Crystal record: Sc4ZrRu5 (P4/mmm)

The starting structure is a calculated one from the Alexandria database (agm003639506).

The geometry is from r2SCAN (our DFT code, 500 eV cutoff) under symmetry constraints. Single-point runs followed with the hybrid HSE06 (our DFT code). Values from PBEsol (our DFT code) and the machine-learned potential PET-OMAD-S follow a separate relaxation.

Computing times, on virtual CPUs of a shared AMD EPYC server
Method | k-points | One run
r2SCAN (our DFT code) | 10×10×2 | 66 s on 1 CPU
r2SCAN (VASP) | 10×10×2 | not given
PBEsol (our DFT code) | 10×10×2 | 34 s on 1 CPU
r2SCAN+rVV10 (our DFT code) | 10×10×2 | 44 s on 1 CPU
MS1 (VASP) | 10×10×2 | not given
HSE06 (our DFT code) | 10×10×2 | 2.3 min on 6 CPUs
PET-OMAD-S | n/a | under 1 s on 1 CPU
One run is the wall time to compute the 10-atom cell from scratch, at fixed geometry with those k-points, plus any analysis of its bands, orbitals and charges, which differs between methods.

HSE06 tends to make a metal's bands too wide and its moments too large, so a GGA is often nearer to measurement. The density of states is a broadened average over interpolated bands, and can be 20% or more from the value at the Fermi level itself.

The crystal is tetragonal (P4/mmm). Its primitive cell in POSCAR format:
Sc4ZrRu5
1.0
3.2112 0 0
0 3.2112 0
0 0 16.0029
Sc Zr Ru
4 1 5
Direct
0 0 0.2032
0 0 0.7968
0 0 0.4007
0 0 0.5993
0 0 0
0.5 0.5 0.5
0.5 0.5 0.099
0.5 0.5 0.901
0.5 0.5 0.3005
0.5 0.5 0.6995

Formation energy (eV/atom): r2SCAN gives −0.628, PBEsol gives −0.541, PET-OMAD-S gives −0.556
Volume per atom (Å³): r2SCAN gives 16.50, PBEsol gives 16.09, PET-OMAD-S gives 16.04
Bulk modulus (GPa): PBEsol gives 164, PET-OMAD-S gives 147
Density of states at E_F (states/eV per atom): r2SCAN gives 0.67, HSE06 gives 0.44, PBEsol gives 0.78
Shear modulus (GPa): PBEsol gives 67, PET-OMAD-S gives 56
Debye temperature from elasticity (K): PBEsol gives 382, PET-OMAD-S gives 349

It has no band gap in r2SCAN. It has none in HSE06 either.

At 0 K, PBEsol finds no imaginary vibration at the zone centre.